Crystal record: Nd2Fe15Si2 (R-3m)

The starting structure is Materials Project mp-1205374.

Method
VASP relaxed the atoms and the lattice in PBE, with PBE PAW potentials (Si, Fe_pv, Nd_3), a 520 eV cutoff, Gaussian smearing of 0.1 eV and 4×4×4 k-points along the computed cell's own vectors. The spins are collinear and spin–orbit coupling is left out, so no moment has an orbital part. An atom's moment is the part within a sphere round it, so the atoms' moments needn't add up to the cell's. In a test, such moments on V to Ni lay typically 0.2 to 0.4 μB from measured ordered moments.

Computing times, on virtual CPUs of a shared Intel Xeon server
Method | k-points | Work | Runs | Total CPU time
PBE (VASP) | 4×4×4 | 1 cell of 19 atoms, relaxed | 2 | 47 min
A total includes any relaxation, mostly from another method's geometry, and further runs for band edges, spin states, other properties or references, whose cells and meshes can differ.

The 4f electrons of Nd are frozen in the core, as in Nd³⁺, so no computed moment includes theirs. By Hund's rules the free ion has 3.27 μB, from spin and orbit together, and a crystal's field can lower that. The PBE formation energy is against the pure elements, each relaxed by the same method, and has no fitted corrections. In a test on known compounds, such values lay typically 0.05 eV per atom from measured enthalpies, and over 0.18 in one case of ten. It doesn't show whether the crystal is stable against other compounds.

Results
Net spin moment of the 19-atom cell, without the 4f electrons of Nd: PBE gives 29.02 μB
Formation energy: PBE gives −0.034 eV/atom
Volume: PBE gives 13.53 Å³ per atom

In PBE the state given has parallel spins, and no gap or one of under 0.1 eV. Its spins started with sizes of 3 μB on Fe. The crystal was relaxed from a start with parallel spins. No other order was tried, so the true one is left open. The relaxation kept the symmetry of the atoms and their starting spins. Any distortions of under 0.02 Å were then averaged out.

Structure
The crystal is trigonal, R-3m (No. 166, hexagonal axes), with a = 8.403 Å, c = 12.608 Å. These and the sites are of the conventional cell, and the computed one has 19 atoms.

Element | Site | Position | Spin moment in PBE, without the 4f electrons of Nd (μB)
Si | 6c | 0, 0, 0.1011 | −0.06
Fe | 9d | 0, 1/2, 1/2 | 1.70
Fe | 18f | 0, 0.2859, 0 | 2.17
Fe | 18h | 0.5019, 0.0037, 0.1597 | 2.06
Nd | 6c | 0, 0, 0.3457 | −0.23